CuAgAl2S3Te (Pm)

This crystal was modelled from Cu2Al2S3Te (C2) by replacing 50% of the Cu by Ag in an ordered pattern, then rearranging the Al and Ag atoms into a pattern of space group Pm.

We optimised the atoms and lattice with plane-wave HSE06 in VASP, keeping the symmetry. For comparison we relaxed it with r2SCAN (VASP).

Computing times, on virtual CPUs of a shared Intel Xeon server
Method | k-points | One run
HSE06 (VASP) | 2×2×2 | 4.2 min on 16 CPUs
r2SCAN (VASP) | 4×4×3 | 4.7 min on 8 CPUs
MVS (VASP) | 4×4×3 | 15 min on 4 CPUs
SCAN0 (VASP) | 2×2×2 | 3 min on 16 CPUs
One run is the wall time to compute the 16-atom cell from scratch, at fixed geometry with those k-points, plus any analysis of its bands, orbitals and charges, which differs between methods. Semilocal runs correct the energies, forces and stresses of HSE06 (VASP) for a coarse k-mesh, and a single run's time leaves them out.

An atom moved by 0.9 Å as the cell relaxed, so its bonds may not be those that it was built with. Spin-orbit coupling is left out of the properties listed below, though the crystal holds Te. The formation energy's elemental references include the S8 molecule. The HSE06 k-mesh is coarse, which can put its gap about 0.1 eV off.

Monoclinic, Pm (No. 6), with a = 6.756 Å, b = 7.852 Å, c = 7.183 Å, β = 108.3°
Al 2c (0.779, 0.264, 0.502), 1b (0.252, 1/2, 0.482), 1a (0.808, 0, 0.085)
Ag 2c (0.255, 0.213, 0.972)
S 1b (0.629, 1/2, 0.602), 1a (0.142, 0, 0.173), 2c (0.652, 0.232, 0.174), 2c (0.133, 0.264, 0.608)
Cu 1a (0.238, 0, 0.507), 1b (0.763, 1/2, 0.126)
Te 1a (0.651, 0, 0.675), 1b (0.129, 1/2, 0.116)

At 0 K, the machine-learned potential PET-OMat-S finds no imaginary vibration in a supercell of 32 atoms. In HSE06 another ordering, of space group P1, lies 74 meV/atom lower.

Band gap (eV): HSE06 gives 1.16, r2SCAN gives 0.62
Formation energy (eV/atom): HSE06 gives −0.707, r2SCAN gives −0.703
Volume per atom (Å³): HSE06 gives 22.61, r2SCAN gives 22.29

In HSE06 the gap is indirect; the valence edge is mainly Te p and S p. SCAN0 typically makes a semiconductor's gap 0.7 eV too wide. The hybrid SCAN0 in the program VASP disagrees on the band gap, giving 2.07 eV. PBEsol in the program VASP disagrees on the band gap, giving 0.17 eV.